Relaxed structures: VSn2

Films of VSn2 with (101) faces were cut to different thicknesses. Each has the bulk's composition, and bare surfaces. The in-plane lattice was held at the bulk's, and all atoms relaxed.

The (101) surface of VSn2 (I4/mcm), 4.1 Å film, relaxed in r2SCAN:
6
Lattice="5.4606 0.0043 0 -1.2745 5.3098 0 0 0 15.7828" pbc="T T F"
Sn 2.001 0.366 6.677
Sn 4.296 3.282 6.676
V 4.623 0.664 7.029
V 3.742 1.358 8.754
Sn 0.904 1.651 9.106
Sn 2.795 4.05 9.107

The (101) surface of VSn2 (I4/mcm), 4.1 Å film, relaxed in PBEsol:
6
Lattice="5.4155 -0.0001 0 -1.2682 5.2649 0 0 0 15.7828" pbc="T T F"
Sn 1.977 0.377 6.669
Sn 4.248 3.255 6.672
V 4.588 0.652 7.039
V 3.707 1.346 8.744
Sn 0.902 1.621 9.113
Sn 2.779 4.008 9.11

The (101) surface of VSn2 (I4/mcm), 6.2 Å film, spin-polarized, relaxed in r2SCAN:
9
Lattice="5.4606 0.0043 0 -1.2745 5.3098 0 0 0 17.8471" pbc="T T F"
Sn 2.245 0.571 6.458
Sn 4.319 3.203 6.458
V 4.913 0.602 6.841
Sn 0.894 1.615 8.924
V 3.625 1.617 8.924
Sn 2.987 4.272 8.924
V 2.336 2.632 11.007
Sn 2.931 0.031 11.389
Sn -0.457 2.659 11.389

The (101) surface of VSn2 (I4/mcm), 6.2 Å film, spin-polarized, relaxed in PBEsol:
9
Lattice="5.4155 -0.0001 0 -1.2682 5.2649 0 0 0 17.8471" pbc="T T F"
Sn 2.254 0.532 6.481
Sn 4.318 3.153 6.481
V 4.905 0.567 6.904
Sn 0.886 1.6 8.924
V 3.593 1.6 8.924
Sn 2.959 4.233 8.924
V 2.282 2.633 10.943
Sn 2.869 0.048 11.366
Sn -0.482 2.668 11.366

The (101) surface of VSn2 (I4/mcm), 8.3 Å film, relaxed in r2SCAN:
12
Lattice="5.4606 0.0043 0 -1.2745 5.3098 0 0 0 19.9115" pbc="T T F"
Sn 2.052 0.635 6.493
Sn 4.419 3.126 6.627
V 4.728 0.511 6.939
Sn 2.363 3.933 8.574
V 3.627 1.416 8.881
Sn 0.832 0.767 9.301
Sn -0.483 3.263 10.61
V 2.182 2.619 11.031
Sn 3.446 0.102 11.337
V 1.081 3.524 12.972
Sn 1.391 0.909 13.284
Sn 3.757 3.4 13.419

The (101) surface of VSn2 (I4/mcm), 8.3 Å film, relaxed in PBEsol:
12
Lattice="5.4155 -0.0001 0 -1.2682 5.2649 0 0 0 19.9115" pbc="T T F"
Sn 2.022 0.772 6.531
Sn 4.601 3.205 6.886
V 4.679 0.553 7.005
Sn 2.213 3.889 8.531
V 3.589 1.413 8.906
Sn 0.824 0.747 9.343
Sn -0.481 3.249 10.569
V 2.17 2.583 11.005
Sn 3.545 0.106 11.381
V 1.079 3.442 12.906
Sn 1.157 0.79 13.025
Sn 3.736 3.223 13.381
